Relaxed structures: CuAl3

In CuAl3, every Cu atom was replaced by Ti, Rh or Ag. Each began in the structure of CuAl3, and the atoms and the lattice relaxed within its symmetry.

CuAl3 (P4/mmm), relaxed in PBEsol (GPAW):
{"group": "P4/mmm", "cell": {"a": 2.782, "c": 7.627}, "sites": [["Al", "1b", 0, 0, 0.5], ["Al", "2h", 0.5, 0.5, 0.2227], ["Cu", "1a", 0, 0, 0]]}

CuAl3 (P4/mmm), relaxed in RPBE+SOC (VASP):
{"group": "P4/mmm", "cell": {"a": 2.816, "c": 7.768}, "sites": [["Al", "1b", 0, 0, 0.5], ["Al", "2h", 0.5, 0.5, 0.2257], ["Cu", "1a", 0, 0, 0]]}

TiAl3 (P4/mmm), relaxed in RPBE+SOC (VASP):
{"group": "P4/mmm", "cell": {"a": 2.815, "c": 8.489}, "sites": [["Al", "1b", 0, 0, 0.5], ["Al", "2h", 0.5, 0.5, 0.2425], ["Ti", "1a", 0, 0, 0]]}

RhAl3 (P4/mmm), relaxed in PBEsol (GPAW):
{"group": "P4/mmm", "cell": {"a": 2.843, "c": 7.441}, "sites": [["Al", "1b", 0, 0, 0.5], ["Al", "2h", 0.5, 0.5, 0.2172], ["Rh", "1a", 0, 0, 0]]}

RhAl3 (P4/mmm), relaxed in RPBE+SOC (VASP):
{"group": "P4/mmm", "cell": {"a": 2.876, "c": 7.528}, "sites": [["Al", "1b", 0, 0, 0.5], ["Al", "2h", 0.5, 0.5, 0.2174], ["Rh", "1a", 0, 0, 0]]}

RhAl3 (P4/mmm), relaxed in r2SCAN (VASP):
{"group": "P4/mmm", "cell": {"a": 2.839, "c": 7.374}, "sites": [["Al", "1b", 0, 0, 0.5], ["Al", "2h", 0.5, 0.5, 0.2183], ["Rh", "1a", 0, 0, 0]]}

AgAl3 (P4/mmm), relaxed in RPBE+SOC (VASP):
{"group": "P4/mmm", "cell": {"a": 2.897, "c": 8.172}, "sites": [["Ag", "1a", 0, 0, 0], ["Al", "1b", 0, 0, 0.5], ["Al", "2h", 0.5, 0.5, 0.2486]]}

AgAl3 (P4/mmm), relaxed in r2SCAN (VASP):
{"group": "P4/mmm", "cell": {"a": 2.838, "c": 8.053}, "sites": [["Ag", "1a", 0, 0, 0], ["Al", "1b", 0, 0, 0.5], ["Al", "2h", 0.5, 0.5, 0.2483]]}

AgAl3 (P4/mmm), held on the lattice of CuAl3, relaxed in PBEsol (GPAW):
{"group": "P4/mmm", "cell": {"a": 2.781, "c": 7.629}, "sites": [["Ag", "1a", 0, 0, 0], ["Al", "1b", 0, 0, 0.5], ["Al", "2h", 0.5, 0.5, 0.2466]]}

AgAl3 (P4/mmm), held on the lattice of CuAl3, relaxed in RPBE+SOC (VASP):
{"group": "P4/mmm", "cell": {"a": 2.816, "c": 7.768}, "sites": [["Ag", "1a", 0, 0, 0], ["Al", "1b", 0, 0, 0.5], ["Al", "2h", 0.5, 0.5, 0.2493]]}

AgAl3 (P4/mmm), held on the lattice of CuAl3, relaxed in r2SCAN (VASP):
{"group": "P4/mmm", "cell": {"a": 2.767, "c": 7.606}, "sites": [["Ag", "1a", 0, 0, 0], ["Al", "1b", 0, 0, 0.5], ["Al", "2h", 0.5, 0.5, 0.2496]]}

AgAl3 (P4/mmm), held on the lattice of CuAl3, relaxed in PBE (CP2K):
{"group": "P4/mmm", "cell": {"a": 2.797, "c": 7.71}, "sites": [["Ag", "1a", 0, 0, 0], ["Al", "1b", 0, 0, 0.5], ["Al", "2h", 0.5, 0.5, 0.2501]]}
